Relaxed structures: HfZr5Ti4Si6

In HfZr5Ti4Si6, every Zr atom was replaced by Nb or Ta. Each began in the structure of HfZr5Ti4Si6, and the atoms and the lattice relaxed within its symmetry.

HfNb5Ti4Si6 (Amm2), held on the lattice of HfZr5Ti4Si6, relaxed in PBE (Quantum ESPRESSO):
{"group": "Amm2", "cell": {"a": 5.324, "b": 13.479, "c": 7.804}, "sites": [["Hf", "2a", 0, 0, 0.2346], ["Nb", "2b", 0.5, 0, 0.7452], ["Nb", "4d", 0, 0.1289, 0.8775], ["Nb", "4e", 0.5, 0.132, 0.1287], ["Si", "2a", 0, 0, 0.6118], ["Si", "2b", 0.5, 0, 0.3892], ["Si", "4d", 0, 0.2005, 0.1974], ["Si", "4e", 0.5, 0.196, 0.8047], ["Ti", "8f", 0.2507, 0.1663, 0.5007]]}
